Crystal record: CuNi2AuIn2 (Cmmm)

This crystal was derived from PdNi2AgIn2 (Cmmm; itself made from NiIn by substitution) by replacing Ag by Au, then replacing Pd by Cu.

We optimised the atoms and lattice with plane-wave r2SCAN in VASP, keeping the symmetry. For comparison we relaxed it with PBEsol (VASP) and the machine-learned potential PET-OMat-S.

Computing times, on virtual CPUs of a shared Intel Xeon server
Method | k-points | One run
r2SCAN (VASP) | 8×8×9 | not given
PBEsol (VASP) | 8×8×9 | not given
TPSS (VASP) | 8×8×9 | not given
OFR2 (VASP) | 8×8×9 | not given
PET-OMat-S | n/a | under 1 s on 1 CPU
PBEsol+DMFT (w2dynamics) | 8×8×8 | 8.3 min on 8 CPUs
One run is the wall time to compute the 6-atom cell from scratch, at fixed geometry with those k-points, plus any analysis of its bands, orbitals and charges, which differs between methods. DMFT's k-points and times are for primitive cells, which can have fewer atoms, and one run covers its bands and all the iterations of its loop.

The properties listed below are for a state with no moment on Ni. Optical values are for the mean permittivity over polarisations, from direct transitions, broadened by 0.1 eV or more, and lack excitons, local fields and phonons. They have a k-mesh of their own (14×14×14), which can leave them a few per cent off. Free electrons have Gaussian fillings of 0.2 eV here, and an assumed damping of 0.1 eV. In tests on known metals, the reflectance of orange or red light was typically 5 points off, but up to 30 in coloured ones such as copper and gold. In tests on known crystals, the index and extinction at 193 nm were typically 0.1 off, and at times 0.6. The density of states is a broadened average over interpolated bands, and can be 20% or more from the value at the Fermi level itself.

Property | r2SCAN | PBEsol | PET-OMat-S
Formation energy (eV/atom) | −0.042 | −0.021 | −0.032
Volume per atom (Å³) | 17.20 | 16.85 | 17.71
Reflectance at 589 nm (%) | 58.2 | 58.8 | n/a
Refractive index at 589 nm | 2.38 | 2.18 | n/a
Extinction coefficient at 193 nm | 1.84 | 1.83 | n/a
Bulk modulus (GPa) | n/a | n/a | 95
Density of states at E_F (states/eV per atom) | 0.47 | 0.53 | n/a

It has no band gap in r2SCAN, and the states at the Fermi level are mainly Ni d. Dynamical mean-field theory (PBEsol+DMFT in w2dynamics; U = 8.5 eV and J = 0.93 eV on Ni d) describes the paramagnet at 600 K. Such results depend on U and J. The paramagnet is a Fermi liquid. It has a mass enhancement of 1.3 and no large unscreened d moment.

At 0 K, PET-OMat-S finds no imaginary vibration in a supercell of 48 atoms.

data_CuNi2AuIn2
_symmetry_space_group_name_H-M 'Cmmm'
_symmetry_Int_Tables_number 65
_cell_length_a 5.749
_cell_length_b 8.362
_cell_length_c 4.294
_cell_angle_alpha 90
_cell_angle_beta 90
_cell_angle_gamma 90
loop_
_atom_site_label
_atom_site_fract_x
_atom_site_fract_y
_atom_site_fract_z
Ni1 0.25 0.25 0
Cu1 0 0 0
Au1 0 0.5 0
In1 0 0.2243 0.5